Relaxed structures: Hf4SnC2Se

Films of Hf4SnC2Se with (11-20) faces were cut to different thicknesses. Each has the bulk's composition, and bare surfaces. Indices refer to the conventional cell of the ordered crystal (P-6m2). The in-plane lattice was held at the bulk's, and all atoms relaxed.

Hf4SnC2Se (P-6m2), relaxed in PBEsol:
{"group": "P-6m2", "cell": {"a": 3.351, "c": 13.357}, "sites": [["C", "2h", "1/3", "2/3", 0.266], ["Hf", "2g", 0, 0, 0.1767], ["Hf", "2i", "2/3", "1/3", 0.3563], ["Se", "1b", 0, 0, 0.5], ["Sn", "1e", "2/3", "1/3", 0]]}

The (11-20) surface of Hf4SnC2Se (P-6m2), 5.0 Å film, relaxed in r2SCAN:
24
Lattice="13.395 0 0 0 5.866 0 0 0 16.3507" pbc="T T F"
Se 6.697 1.172 6.075
Hf 4.697 3.036 6.507
Hf 8.698 3.036 6.507
Hf 2.511 0.885 6.606
Hf 10.884 0.885 6.606
Sn 0 2.58 6.617
C 3.646 4.91 6.651
C 9.749 4.91 6.651
Hf 4.914 0.046 8.175
Hf 8.481 0.046 8.175
C 3.673 1.997 8.175
C 9.722 1.997 8.175
Se 6.697 3.887 8.175
Hf 2.348 3.964 8.175
Hf 11.047 3.964 8.175
Sn 0 5.795 8.175
Hf 2.511 0.885 9.745
Hf 10.884 0.885 9.745
Sn 0 2.58 9.734
C 3.646 4.91 9.7
C 9.749 4.91 9.7
Hf 4.697 3.036 9.844
Hf 8.698 3.036 9.844
Se 6.697 1.172 10.276

The (11-20) surface of Hf4SnC2Se (P-6m2), 5.0 Å film, relaxed in PBEsol:
24
Lattice="13.3566 0 0 0 5.8032 0 0 0 16.3507" pbc="T T F"
Se 6.678 1.115 6.104
Hf 4.729 3.006 6.545
Hf 8.628 3.006 6.545
Hf 2.496 0.875 6.644
Hf 10.86 0.875 6.644
Sn 0 2.593 6.636
C 3.643 4.863 6.643
C 9.714 4.863 6.643
Hf 4.927 0.064 8.175
Hf 8.43 0.064 8.175
C 3.666 1.972 8.175
C 9.691 1.972 8.175
Se 6.678 3.84 8.175
Hf 2.374 3.908 8.175
Hf 10.982 3.908 8.175
Sn 0 5.717 8.175
Hf 2.496 0.875 9.707
Hf 10.86 0.875 9.707
Sn 0 2.593 9.715
C 3.643 4.863 9.708
C 9.714 4.863 9.708
Hf 4.729 3.006 9.805
Hf 8.628 3.006 9.805
Se 6.678 1.115 10.247

The (11-20) surface of Hf4SnC2Se (P-6m2), 6.7 Å film, relaxed in r2SCAN:
32
Lattice="13.395 0 0 0 5.866 0 0 0 18.0261" pbc="T T F"
Se 6.697 1.148 6.047
Hf 4.67 3.018 6.501
Hf 8.725 3.018 6.501
Hf 2.472 0.862 6.571
Hf 10.923 0.862 6.571
C 3.614 4.894 6.649
C 9.781 4.894 6.649
Sn 0 2.664 6.722
Sn 0 5.732 7.884
Hf 4.852 0.049 8.143
Hf 8.543 0.049 8.143
C 3.639 2.002 8.141
C 9.756 2.002 8.141
Se 6.697 3.921 8.066
Hf 2.383 3.952 8.219
Hf 11.012 3.952 8.219
Hf 2.383 1.019 9.807
Hf 11.012 1.019 9.807
Hf 4.852 2.982 9.883
Hf 8.543 2.982 9.883
C 3.639 4.935 9.885
C 9.756 4.935 9.885
Se 6.697 0.988 9.96
Sn 0 2.799 10.142
Sn 0 5.597 11.304
C 3.614 1.961 11.377
C 9.781 1.961 11.377
Hf 4.67 0.085 11.525
Hf 8.725 0.085 11.525
Hf 2.472 3.795 11.455
Hf 10.923 3.795 11.455
Se 6.697 4.081 11.979

The (11-20) surface of Hf4SnC2Se (P-6m2), 6.7 Å film, relaxed in PBEsol:
32
Lattice="13.3566 0 0 0 5.8032 0 0 0 18.0261" pbc="T T F"
Se 6.678 1.098 6.119
Hf 2.451 0.854 6.613
Hf 10.905 0.854 6.613
Hf 4.698 2.997 6.568
Hf 8.658 2.997 6.568
C 3.591 4.839 6.649
C 9.765 4.839 6.649
Sn 0 2.667 6.733
Sn 0 5.677 7.923
Se 6.678 3.876 8.094
Hf 4.843 0.052 8.153
Hf 8.513 0.052 8.153
C 3.611 1.977 8.15
C 9.746 1.977 8.15
Hf 2.377 3.901 8.224
Hf 10.98 3.901 8.224
Hf 2.377 1 9.802
Hf 10.98 1 9.802
Se 6.678 0.974 9.932
Hf 4.843 2.953 9.873
Hf 8.513 2.953 9.873
C 3.611 4.879 9.876
C 9.746 4.879 9.876
Sn 0 2.775 10.103
Sn 0 5.569 11.293
C 3.591 1.937 11.377
C 9.765 1.937 11.377
Hf 2.451 3.755 11.413
Hf 10.905 3.755 11.413
Hf 4.698 0.095 11.458
Hf 8.658 0.095 11.458
Se 6.678 4 11.907

The (11-20) surface of Hf4SnC2Se (P-6m2), 8.4 Å film, relaxed in r2SCAN:
40
Lattice="13.395 0 0 0 5.866 0 0 0 19.7014" pbc="T T F"
Se 6.697 1.134 6.056
Sn 0 2.673 6.488
Hf 4.654 3.011 6.526
Hf 8.741 3.011 6.526
Hf 2.43 0.888 6.582
Hf 10.965 0.888 6.582
C 3.574 4.886 6.654
C 9.821 4.886 6.654
Se 6.697 3.907 8.048
Sn 0 5.85 8.03
Hf 4.83 0.023 8.104
Hf 8.565 0.023 8.104
C 3.593 1.971 8.153
C 9.802 1.971 8.153
Hf 2.323 3.936 8.171
Hf 11.072 3.936 8.171
Hf 2.396 0.964 9.851
Se 6.697 1.017 9.851
Hf 10.998 0.964 9.851
Sn 0 2.836 9.851
Hf 4.775 2.969 9.851
Hf 8.62 2.969 9.851
C 3.604 4.92 9.851
C 9.791 4.92 9.851
C 3.593 1.971 11.548
C 9.802 1.971 11.548
Hf 2.323 3.936 11.53
Hf 11.072 3.936 11.53
Hf 4.83 0.023 11.597
Hf 8.565 0.023 11.597
Se 6.697 3.907 11.653
Sn 0 5.85 11.671
C 3.574 4.886 13.047
C 9.821 4.886 13.047
Hf 2.43 0.888 13.119
Hf 10.965 0.888 13.119
Sn 0 2.673 13.213
Hf 4.654 3.011 13.176
Hf 8.741 3.011 13.176
Se 6.697 1.134 13.645

The (11-20) surface of Hf4SnC2Se (P-6m2), 8.4 Å film, relaxed in PBEsol:
40
Lattice="13.3566 0 0 0 5.8032 0 0 0 19.7014" pbc="T T F"
Se 6.678 1.099 6.114
Sn 0 2.671 6.526
Hf 2.416 0.878 6.624
Hf 10.941 0.878 6.624
Hf 4.675 2.982 6.581
Hf 8.682 2.982 6.581
C 3.563 4.835 6.665
C 9.793 4.835 6.665
Hf 4.825 0.029 8.128
Hf 8.531 0.029 8.128
Se 6.678 3.86 8.083
Sn 0 5.776 8.054
C 3.574 1.949 8.17
C 9.783 1.949 8.17
Hf 2.329 3.889 8.189
Hf 11.027 3.889 8.189
Hf 2.384 0.955 9.851
Se 6.678 1.002 9.851
Hf 10.972 0.955 9.851
Sn 0 2.824 9.851
Hf 4.771 2.932 9.851
Hf 8.586 2.932 9.851
C 3.589 4.867 9.851
C 9.767 4.867 9.851
C 3.574 1.949 11.532
C 9.783 1.949 11.532
Hf 2.329 3.889 11.513
Hf 11.027 3.889 11.513
Hf 4.825 0.029 11.573
Hf 8.531 0.029 11.573
Se 6.678 3.86 11.618
Sn 0 5.776 11.647
C 3.563 4.835 13.036
C 9.793 4.835 13.036
Hf 2.416 0.878 13.077
Hf 10.941 0.878 13.077
Hf 4.675 2.982 13.121
Hf 8.682 2.982 13.121
Sn 0 2.671 13.175
Se 6.678 1.099 13.587
